Tetragonal Na3PSe4 from first principles

The starting structure is that of Na3PS4 (P-42_1c), with S replaced by Se.

Method
Structure relaxed by PBE in the program GPAW. Relaxed separately: the machine-learned potential PET-OMAD-S.

Computing times, on virtual CPUs of a shared server
Method | k-points | One run
PBE (GPAW) | 4×4×4 | 3.3 min on 2 CPUs
PET-OMAD-S | n/a | under 1 s on 1 CPU
One run is the wall time to compute the 16-atom cell from scratch, at fixed geometry with those k-points, plus any analysis of its bands, orbitals and charges, which differs between methods.

The formation energy's elemental references include orthorhombic P.

Structure
The crystal is tetragonal (P-421c). Its primitive cell in extended XYZ format, in Å:
16
Lattice="7.3612 0 0 0 7.3612 0 0 0 7.4227" pbc="T T T"
Na 0 3.681 3.301
Na 3.681 0 4.121
Na 3.681 0 0.41
Na 0 3.681 7.013
Na 0 0 0
Na 3.681 3.681 3.711
P 0 0 3.711
P 3.681 3.681 0
Se 2.287 2.483 1.289
Se 2.483 5.074 6.134
Se 4.879 2.287 6.134
Se 5.968 1.198 2.422
Se 1.393 6.163 2.422
Se 5.074 4.879 1.289
Se 1.198 1.393 5
Se 6.163 5.968 5

P has 4 Se at 2.24 Å.

Stability
At 0 K, PBE finds no imaginary vibration at the zone centre.

Properties
Property | PBE | PET-OMAD-S
Band gap (eV) | 1.12 | n/a
Formation energy (eV/atom) | −0.760 | −0.742
Volume per atom (Å³) | 25.14 | 23.67
Bulk modulus (GPa) | 20 | 23
Harmonic-mean electron mass (m_e) | 0.551 | n/a
Harmonic-mean hole mass (m_e) | 0.81 | n/a
Shear modulus (GPa) | 8 | 10
Highest TO phonon at Γ (cm⁻¹) | 427 | 427

In PBE the gap is direct; the valence edge is mainly Se p; the conduction edge is mainly Se p and P s.